Computed properties of CsKCa2P2 (P4mm)

The starting structure is a calculated one from the Open Quantum Materials Database.

We optimised the atoms and lattice with plane-wave r2SCAN in VASP, keeping the symmetry. We then ran the hybrid HSE06 (VASP) on the result.

Computing times, on virtual CPUs of a shared Intel Xeon server
Method | k-points | One run
r2SCAN (VASP) | 5×5×4 | not given
SCAN (VASP) | 5×5×4 | not given
TASK (GPAW) | 5×5×4 | 1.9 min on 2 CPUs
HSE06 (VASP) | 3×3×2 | not given
DD-r2SCANH (VASP) | 3×3×2 | not given
One run is the wall time to compute the 6-atom cell from scratch, at fixed geometry with those k-points, plus any analysis of its bands, orbitals and charges, which differs between methods. One run of DD-r2SCANH (VASP) leaves out the run for its permittivity.

The formation energy's elemental references include orthorhombic P. A mobility here is the drift mobility that phonons alone allow, with no impurities, defects or alloy disorder; a Hall mobility can be 0.6 to 2 times that. It is from the Boltzmann equation at the r2SCAN geometry, with bands fitted to a separate HSE06 run and spin–orbit coupling added. The phonons and couplings are PBEsol's, as the program for them takes no meta-GGA. The phonons are adjusted to match the speeds of sound and zone-centre vibrations of r2SCAN (VASP), and PBEsol's permittivity is lowered by a rule tuned to measured ones. In tests with r2SCAN the mobility was 0.7 to 1.2 times the highest measured one for the purest crystals (Si, Ge, GaAs and InP). Across 33 crystals this ratio was typically 1.3, as it was with PBEsol, and between 0.8 and 5 in four cases out of five. A change of under about 10% can be numerical.

data_CsKCa2P2
_symmetry_space_group_name_H-M 'P4mm'
_symmetry_Int_Tables_number 99
_cell_length_a 5.059
_cell_length_b 5.059
_cell_length_c 7.823
_cell_angle_alpha 90
_cell_angle_beta 90
_cell_angle_gamma 90
loop_
_atom_site_label
_atom_site_fract_x
_atom_site_fract_y
_atom_site_fract_z
P1 0 0 0.4454
P2 0.5 0.5 0.8044
K1 0.5 0.5 0.2488
Ca1 0 0.5 0.623
Cs1 0 0 0.0004

At 0 K, r2SCAN finds no imaginary vibration at the zone centre.

Band gap (eV): r2SCAN gives 1.89, HSE06 gives 2.13
Formation energy (eV/atom): r2SCAN gives −0.956
Volume per atom (Å³): r2SCAN gives 33.37
Electron mobility at 300 K (mean over directions), in cm²/(V s): r2SCAN gives 78.7

In r2SCAN the gap is indirect; the valence edge is mainly P p. TASK in the program GPAW disagrees on the band gap, giving 3.09 eV. The machine-learned potential PET-OMAD-S+D3(BJ) disagrees on the volume per atom, giving 30.37 Å³.